Computed properties of ZnNi3O4 (R-3m)

This crystal was built from NiO (Fm-3m) by replacing 25% of the Ni by Zn in an ordered pattern.

Structure relaxed by PBEsol in the program VASP. Also run on that structure: the hybrid PBE0 (VASP). Relaxed separately: the machine-learned potential PET-OMat-S.

Computing times, on virtual CPUs of a shared server
Method | k-points | One run
PBEsol (VASP) | 5×5×5 | 2.8 min on 4 CPUs
mBJ (VASP) | 5×5×5 | 23 min on 4 CPUs
PBE0 (VASP) | 3×3×3 | 18 min on 16 CPUs
PET-OMat-S | n/a | under 1 s on 1 CPU
One run is the wall time to compute the 16-atom cell from scratch, at fixed geometry with those k-points, plus any analysis of its bands, orbitals and charges, which differs between methods.

The relaxed crystal lies within 0.1 Å of the higher symmetry Pm-3m. In a test of crystals so near a higher symmetry, about one in twenty had stopped over 1 meV per atom short of its minimum. Bulk ZnNi3O4 was computed with one antiparallel order, which can lower its symmetry. At its relaxed geometry under PBEsol, the parallel order ends about 275 meV per magnetic atom higher, and no other order was tried.

Property | Method and value
Band gap (eV) | PBEsol gives 0.68, PBE0 gives 4.56
Formation energy (eV/atom) | PBEsol gives −0.851
Volume per atom (Å³) | PBEsol gives 9.00, PET-OMat-S gives 9.65
Bulk modulus (GPa) | PET-OMat-S gives 192
Harmonic-mean electron mass (m_e) | PBEsol gives 1.161
Harmonic-mean hole mass (m_e) | PBEsol gives 1.43

In PBEsol the gap is indirect; the valence edge is mainly Ni d and O p; the conduction edge is mainly Ni d. mBJ in the program VASP disagrees on the harmonic-mean electron mass, giving 0.359 m_e.

At 0 K, PET-OMat-S finds no imaginary vibration at the zone centre.

The crystal is trigonal (R-3m). Its 16-atom cell in extended XYZ format, in Å:
16
Lattice="2.9453 -1.7005 4.7899 0 3.401 4.7899 -2.9453 -1.7005 4.7899" pbc="T T T"
O 0 0 3.592
O 1.473 -0.85 5.987
O 0 1.7 5.987
O -1.473 -0.85 5.987
O 0 0 10.777
O -1.473 0.85 8.382
O 0 -1.7 8.382
O 1.473 0.85 8.382
Zn 0 0 0
Zn 0 0 7.185
Ni 1.473 -0.85 2.395
Ni 0 1.7 2.395
Ni -1.473 -0.85 2.395
Ni -1.473 0.85 4.79
Ni 0 -1.7 4.79
Ni 1.473 0.85 4.79